Relaxed structures: Sc5Pd4Si6

In Sc5Pd4Si6, one Sc atom in 10 (12-fold site) was replaced by Mg, Ti or W. All runs used one cell of 30 atoms, in which the atoms and the lattice relaxed.

Sc5Pd4Si6 (C2/m), relaxed in r2SCAN+D3(BJ):
{"group": "C2/m", "cell": {"a": 13.692, "b": 9.429, "c": 3.958, "beta": 106.8}, "sites": [["Pd", "8j", 0.1687, 0.2675, 0.1688], ["Sc", "2a", 0, 0, 0], ["Sc", "4h", 0, 0.329, 0.5], ["Sc", "4i", 0.2278, 0.5, 0.7277], ["Si", "4i", 0.0888, 0.5, 0.0888], ["Si", "8j", 0.1461, 0.1237, 0.6463]]}

Sc5Pd4Si6 (C2/m), relaxed in HSE06:
{"group": "C2/m", "cell": {"a": 13.763, "b": 9.464, "c": 3.978, "beta": 106.8}, "sites": [["Pd", "8j", 0.1684, 0.2671, 0.1685], ["Sc", "2a", 0, 0, 0], ["Sc", "4h", 0, 0.3282, 0.5], ["Sc", "4i", 0.2276, 0.5, 0.7275], ["Si", "4i", 0.0889, 0.5, 0.089], ["Si", "8j", 0.1467, 0.1235, 0.6467]]}

Mg substituting for Sc (12-fold site) in Sc5Pd4Si6 (C2/m), 1 in 10, relaxed in r2SCAN:
30
Lattice="-7.9799 0 0 1.995 -4.7245 6.5965 1.995 4.7245 6.5965" pbc="T T T"
Sc -0.015 0 0.02
Si -5.977 -1.175 1.94
Si -2.004 -1.175 1.932
Si -5.977 1.175 1.94
Si -2.004 1.175 1.932
Sc -3.99 0 3.593
Mg -0.002 0 3.603
Pd -5.975 -2.194 4.372
Pd -2.003 -2.192 4.368
Pd -5.975 2.194 4.372
Pd -2.003 2.192 4.368
Si -5.972 0 5.44
Si -2.006 0 5.432
Sc -3.99 -1.623 6.6
Sc 0.001 -1.62 6.582
Sc -3.99 1.623 6.6
Sc 0.001 1.62 6.582
Si -1.993 0 7.759
Si 1.993 0 7.775
Pd -1.995 -2.195 8.822
Pd 1.994 -2.225 8.825
Pd -1.995 2.195 8.822
Pd 1.994 2.225 8.825
Sc -3.986 0 9.608
Sc -0.005 0 9.601
Si 1.994 -1.17 11.243
Si 1.994 1.17 11.243
Si -1.993 -1.173 11.258
Si -1.993 1.173 11.258
Sc 0.015 0 13.179

Mg substituting for Sc (12-fold site) in Sc5Pd4Si6 (C2/m), 1 in 10, relaxed in PBEsol:
30
Lattice="-7.9298 0 -0.0002 1.9826 -4.7085 6.521 1.9826 4.7085 6.521" pbc="T T T"
Sc -0.014 0 0.018
Si -5.935 -1.178 1.908
Si -1.996 -1.178 1.9
Si -5.935 1.178 1.908
Si -1.996 1.178 1.9
Sc -3.965 0 3.544
Mg -0.001 0 3.559
Pd -5.936 -2.183 4.316
Pd -1.992 -2.18 4.313
Pd -5.936 2.183 4.316
Pd -1.992 2.18 4.313
Si -5.93 0 5.368
Si -1.999 0 5.36
Sc -3.965 -1.606 6.526
Sc 0.001 -1.603 6.507
Sc -3.965 1.606 6.526
Sc 0.001 1.603 6.507
Si -1.979 0 7.681
Si 1.979 0 7.698
Pd -1.982 -2.182 8.729
Pd 1.982 -2.216 8.729
Pd -1.982 2.182 8.729
Pd 1.982 2.216 8.729
Sc -3.96 0 9.501
Sc -0.005 0 9.499
Si -1.98 -1.174 11.138
Si 1.982 -1.172 11.119
Si -1.98 1.174 11.138
Si 1.982 1.172 11.119
Sc 0.014 0 13.03

Mg substituting for Sc (12-fold site) in Sc5Pd4Si6 (C2/m), 1 in 10, relaxed in r2SCAN+D3(BJ):
30
Lattice="-7.9294 0 0 1.9824 -4.7063 6.5461 1.9824 4.7063 6.5461" pbc="T T T"
Sc -0.014 0 0.019
Si -5.94 -1.169 1.917
Si -1.991 -1.169 1.91
Si -5.94 1.169 1.917
Si -1.991 1.169 1.91
Sc -3.965 0 3.562
Mg -0.001 0 3.571
Pd -5.938 -2.184 4.338
Pd -1.99 -2.182 4.334
Pd -5.938 2.184 4.338
Pd -1.99 2.182 4.334
Si -5.936 0 5.395
Si -1.992 0 5.387
Sc 0.001 -1.611 6.532
Sc 0.001 1.611 6.532
Sc -3.965 -1.613 6.55
Sc -3.965 1.613 6.55
Si -1.98 0 7.701
Si 1.98 0 7.717
Pd -1.982 -2.186 8.755
Pd 1.982 -2.216 8.758
Pd -1.982 2.186 8.755
Pd 1.982 2.216 8.758
Sc -3.96 0 9.537
Sc -0.005 0 9.532
Si -1.981 -1.166 11.181
Si 1.982 -1.163 11.165
Si -1.981 1.166 11.181
Si 1.982 1.163 11.165
Sc 0.013 0 13.08

Mg substituting for Sc (12-fold site) in Sc5Pd4Si6 (C2/m), 1 in 10, relaxed in HSE06:
30
Lattice="-7.9759 0 0.0006 1.9935 -4.723 6.5792 1.9935 4.723 6.5792" pbc="T T T"
Sc -0.017 0 0.024
Si -5.975 -1.172 1.934
Si -2.005 -1.171 1.927
Si -5.975 1.172 1.934
Si -2.005 1.171 1.927
Sc -3.989 0 3.586
Mg -0.003 0 3.596
Pd -5.972 -2.198 4.367
Pd -2.003 -2.196 4.362
Pd -5.972 2.198 4.367
Pd -2.003 2.196 4.362
Si -5.968 0 5.425
Si -2.007 0 5.416
Sc -3.988 -1.627 6.582
Sc 0.001 -1.625 6.564
Sc -3.988 1.627 6.582
Sc 0.001 1.625 6.564
Si -1.993 0 7.743
Si 1.993 0 7.759
Pd -1.996 -2.198 8.794
Pd 1.992 -2.227 8.797
Pd -1.996 2.198 8.794
Pd 1.992 2.227 8.797
Sc -3.984 0 9.587
Sc -0.005 0 9.578
Si -1.993 -1.168 11.225
Si 1.993 -1.166 11.211
Si -1.993 1.168 11.225
Si 1.993 1.166 11.211
Sc 0.017 0 13.144

Ti substituting for Sc (12-fold site) in Sc5Pd4Si6 (C2/m), 1 in 10, relaxed in r2SCAN:
30
Lattice="-7.9099 0 -0.0001 1.9775 -4.7367 6.5665 1.9775 4.7367 6.5665" pbc="T T T"
Sc -3.956 0 0.029
Sc 0.002 0 0.017
Si -5.959 -1.166 1.944
Si -5.959 1.166 1.944
Si -1.949 -1.164 1.952
Si -1.949 1.164 1.952
Sc -3.956 0 3.575
Ti 0.002 0 3.569
Pd -5.949 -2.198 4.336
Pd -1.963 -2.201 4.343
Pd -5.949 2.198 4.336
Pd -1.963 2.201 4.343
Si -5.974 0 5.36
Si -1.934 0 5.359
Sc -3.953 -1.613 6.56
Sc -0.001 -1.63 6.562
Sc -3.953 1.613 6.56
Sc -0.001 1.63 6.562
Si -1.969 0 7.709
Si 1.968 0 7.711
Pd -1.976 -2.207 8.775
Pd 1.977 -2.197 8.802
Pd -1.976 2.207 8.775
Pd 1.977 2.197 8.802
Sc -3.952 0 9.541
Sc -0.004 0 9.557
Si -1.981 -1.177 11.215
Si 1.98 -1.16 11.228
Si -1.981 1.177 11.215
Si 1.98 1.16 11.228

Ti substituting for Sc (12-fold site) in Sc5Pd4Si6 (C2/m), 1 in 10, relaxed in PBEsol:
30
Lattice="-7.8588 0 -0.0001 1.9648 -4.7183 6.4969 1.9648 4.7183 6.4969" pbc="T T T"
Sc -3.931 0 0.027
Sc 0.002 0 0.016
Si -5.919 -1.167 1.915
Si -1.939 -1.164 1.923
Si -5.919 1.167 1.915
Si -1.939 1.164 1.923
Sc -3.93 0 3.532
Ti 0.002 0 3.523
Pd -5.91 -2.187 4.288
Pd -1.95 -2.189 4.294
Pd -5.91 2.187 4.288
Pd -1.95 2.189 4.294
Si -5.936 0 5.296
Si -1.921 0 5.296
Sc -3.928 -1.599 6.49
Sc -0.001 -1.615 6.493
Sc -3.928 1.599 6.49
Sc -0.001 1.615 6.493
Si -1.957 0 7.639
Si 1.956 0 7.64
Pd -1.963 -2.195 8.688
Pd 1.964 -2.186 8.712
Pd -1.963 2.195 8.688
Pd 1.964 2.186 8.712
Sc -3.927 0 9.447
Sc -0.003 0 9.462
Si -1.968 -1.177 11.099
Si 1.967 -1.161 11.114
Si -1.968 1.177 11.099
Si 1.967 1.161 11.114

Ti substituting for Sc (12-fold site) in Sc5Pd4Si6 (C2/m), 1 in 10, relaxed in r2SCAN+D3(BJ):
30
Lattice="-7.8595 0 -0.0001 1.9649 -4.7183 6.5182 1.9649 4.7183 6.5182" pbc="T T T"
Sc -3.931 0 0.028
Sc 0.002 0 0.016
Si -5.921 -1.16 1.921
Si -1.937 -1.157 1.929
Si -5.921 1.16 1.921
Si -1.937 1.157 1.929
Sc -3.93 0 3.546
Ti 0.002 0 3.539
Pd -5.91 -2.189 4.305
Pd -1.951 -2.192 4.312
Pd -5.91 2.189 4.305
Pd -1.951 2.192 4.312
Si -5.936 0 5.319
Si -1.922 0 5.318
Sc -3.928 -1.604 6.511
Sc -0.001 -1.621 6.514
Sc -3.928 1.604 6.511
Sc -0.001 1.621 6.514
Si -1.956 0 7.654
Si 1.956 0 7.656
Pd -1.963 -2.197 8.71
Pd 1.965 -2.187 8.737
Pd -1.963 2.197 8.71
Pd 1.965 2.187 8.737
Sc -3.927 0 9.474
Sc -0.004 0 9.49
Si -1.969 -1.17 11.14
Si -1.969 1.17 11.14
Si 1.967 -1.153 11.153
Si 1.967 1.153 11.153

Ti substituting for Sc (12-fold site) in Sc5Pd4Si6 (C2/m), 1 in 10, relaxed in HSE06:
30
Lattice="-7.8947 0 0.0001 1.9736 -4.7372 6.5475 1.9736 4.7372 6.5475" pbc="T T T"
Sc -3.947 0 0.031
Sc 0.001 0 0.017
Si -5.95 -1.162 1.941
Si -1.943 -1.159 1.948
Si -5.95 1.162 1.941
Si -1.943 1.159 1.948
Sc -3.948 0 3.565
Ti 0.002 0 3.563
Pd -5.938 -2.201 4.326
Pd -1.959 -2.204 4.334
Pd -5.938 2.201 4.326
Pd -1.959 2.204 4.334
Si -5.966 0 5.337
Si -1.926 0 5.336
Sc -3.945 -1.615 6.541
Sc -0.002 -1.633 6.543
Sc -3.945 1.615 6.541
Sc -0.002 1.633 6.543
Si -1.964 0 7.687
Si 1.963 0 7.689
Pd -1.972 -2.209 8.747
Pd -1.972 2.209 8.747
Pd 1.973 -2.199 8.773
Pd 1.973 2.199 8.773
Sc -3.945 0 9.51
Sc -0.004 0 9.528
Si -1.978 -1.174 11.185
Si 1.976 -1.157 11.196
Si -1.978 1.174 11.185
Si 1.976 1.157 11.196

W substituting for Sc (12-fold site) in Sc5Pd4Si6 (C2/m), 1 in 10, relaxed in r2SCAN:
30
Lattice="-7.8836 0 -0.0002 1.9711 -4.7504 6.5234 1.9711 4.7504 6.5234" pbc="T T T"
Sc 0.008 0 0.042
Sc -3.946 0 0.078
Si -5.962 -1.17 1.932
Si -1.922 -1.166 1.937
Si -5.962 1.17 1.932
Si -1.922 1.166 1.937
Sc -3.942 0 3.542
W -0.004 0 3.515
Pd -5.938 -2.207 4.299
Pd -1.946 -2.213 4.312
Pd -5.938 2.207 4.299
Pd -1.946 2.213 4.312
Si -5.967 0 5.293
Si -1.919 0 5.295
Sc -3.937 -1.601 6.511
Sc -0.005 -1.628 6.505
Sc -3.937 1.601 6.511
Sc -0.005 1.628 6.505
Si -1.945 0 7.642
Si 1.95 0 7.641
Pd -1.969 -2.211 8.715
Pd -1.969 2.211 8.715
Pd 1.968 -2.175 8.765
Pd 1.968 2.175 8.765
Sc -3.933 0 9.475
Sc -0.006 0 9.511
Si -1.977 -1.185 11.15
Si 1.978 -1.149 11.183
Si 1.978 1.149 11.183
Si -1.977 1.185 11.15

W substituting for Sc (12-fold site) in Sc5Pd4Si6 (C2/m), 1 in 10, relaxed in PBEsol:
30
Lattice="-7.8316 0 -0.0002 1.9581 -4.7315 6.4601 1.9581 4.7315 6.4601" pbc="T T T"
Sc 0.008 0 0.039
Sc -3.92 0 0.071
Si -5.916 -1.17 1.9
Si -1.916 -1.165 1.903
Si -5.916 1.17 1.9
Si -1.916 1.165 1.903
Sc -3.914 0 3.501
W -0.005 0 3.474
Pd -5.898 -2.195 4.256
Pd -1.933 -2.199 4.267
Pd -5.898 2.195 4.256
Pd -1.933 2.199 4.267
Si -5.925 0 5.238
Si -1.908 0 5.243
Sc -3.912 -1.589 6.449
Sc -0.004 -1.612 6.445
Sc -3.912 1.589 6.449
Sc -0.004 1.612 6.445
Si -1.933 0 7.583
Si 1.938 0 7.579
Pd -1.956 -2.198 8.638
Pd -1.956 2.198 8.638
Pd 1.955 -2.168 8.681
Pd 1.955 2.168 8.681
Sc -3.909 0 9.392
Sc -0.004 0 9.428
Si -1.963 -1.185 11.047
Si -1.963 1.185 11.047
Si 1.963 -1.151 11.08
Si 1.963 1.151 11.08

W substituting for Sc (12-fold site) in Sc5Pd4Si6 (C2/m), 1 in 10, relaxed in r2SCAN+D3(BJ):
30
Lattice="-7.836 0 -0.0002 1.9591 -4.7315 6.4754 1.9591 4.7315 6.4754" pbc="T T T"
Sc 0.008 0 0.04
Sc -3.922 0 0.073
Si -5.924 -1.164 1.908
Si -1.913 -1.16 1.913
Si -5.924 1.164 1.908
Si -1.913 1.16 1.913
Sc -3.917 0 3.513
W -0.004 0 3.485
Pd -5.901 -2.199 4.269
Pd -1.935 -2.204 4.282
Pd -5.901 2.199 4.269
Pd -1.935 2.204 4.282
Si -5.93 0 5.254
Si -1.909 0 5.256
Sc -3.913 -1.593 6.463
Sc -0.005 -1.619 6.459
Sc -3.913 1.593 6.463
Sc -0.005 1.619 6.459
Si -1.933 0 7.589
Si 1.939 0 7.587
Pd -1.957 -2.201 8.652
Pd 1.956 -2.166 8.698
Pd -1.957 2.201 8.652
Pd 1.956 2.166 8.698
Sc -3.909 0 9.409
Sc -0.006 0 9.445
Si -1.965 -1.177 11.076
Si 1.966 -1.143 11.109
Si 1.966 1.143 11.109
Si -1.965 1.177 11.076

W substituting for Sc (12-fold site) in Sc5Pd4Si6 (C2/m), 1 in 10, relaxed in HSE06:
30
Lattice="-7.8797 0 -0.0002 1.9701 -4.7459 6.5021 1.9701 4.7459 6.5021" pbc="T T T"
Sc 0.009 0 0.041
Sc -3.944 0 0.077
Si -5.963 -1.167 1.925
Si -1.917 -1.162 1.929
Si -5.963 1.167 1.925
Si -1.917 1.162 1.929
Sc -3.94 0 3.534
W -0.003 0 3.504
Pd -5.935 -2.207 4.288
Pd -1.944 -2.215 4.304
Pd -5.935 2.207 4.288
Pd -1.944 2.215 4.304
Si -5.964 0 5.271
Si -1.921 0 5.273
Sc -3.934 -1.597 6.489
Sc -0.005 -1.624 6.482
Sc -3.934 1.597 6.489
Sc -0.005 1.624 6.482
Si -1.941 0 7.618
Si 1.947 0 7.617
Pd -1.967 -2.214 8.685
Pd 1.966 -2.177 8.734
Pd -1.967 2.214 8.685
Pd 1.966 2.177 8.734
Sc -3.93 0 9.44
Sc -0.007 0 9.481
Si -1.978 -1.182 11.118
Si 1.978 -1.147 11.147
Si 1.978 1.147 11.147
Si -1.978 1.182 11.118
